Relaxed structures: AlBN2

In AlBN2, every Al atom was replaced by Sc, In or Sb. Each began in the structure of AlBN2, and the atoms and the lattice relaxed within its symmetry.

AlBN2 (C2/m), unstable to distortion according to a learned potential, relaxed in rVV10 (VASP):
{"group": "C2/m", "cell": {"a": 13.741, "b": 2.772, "c": 5.018, "beta": 106.84}, "sites": [["Al", "4i", 0.1296, 0.5, 0.6807], ["B", "4i", 0.1273, 0, 0.1824], ["N", "4i", 0.1205, 0, 0.4609], ["N", "4i", 0.1325, 0.5, 0.0448]]}

ScBN2 (C2/m), relaxed in rVV10 (VASP):
{"group": "C2/m", "cell": {"a": 11.231, "b": 2.71, "c": 5.552, "beta": 115.72}, "sites": [["B", "4i", 0.1324, 0, 0.2168], ["N", "4i", 0.0403, 0, 0.3287], ["N", "4i", 0.191, 0.5, 0.1739], ["Sc", "4i", 0.1226, 0.5, 0.7065]]}

InBN2 (C2/m), unstable to distortion according to a learned potential, relaxed in rVV10 (VASP):
{"group": "C2/m", "cell": {"a": 12.693, "b": 2.823, "c": 5.635, "beta": 111.96}, "sites": [["B", "4i", 0.1273, 0, 0.2032], ["In", "4i", 0.1192, 0.5, 0.7048], ["N", "4i", 0.087, 0, 0.4059], ["N", "4i", 0.1468, 0.5, 0.0999]]}

ScBN2 (C2/m), held on the lattice of AlBN2, relaxed in rVV10 (VASP):
{"group": "C2/m", "cell": {"a": 13.74, "b": 2.772, "c": 5.018, "beta": 106.8}, "sites": [["B", "4i", 0.1413, 0, 0.2468], ["N", "4i", 0.0915, 0, 0.4517], ["N", "4i", 0.1801, 0.5, 0.1592], ["Sc", "4i", 0.1627, 0.5, 0.7137]]}
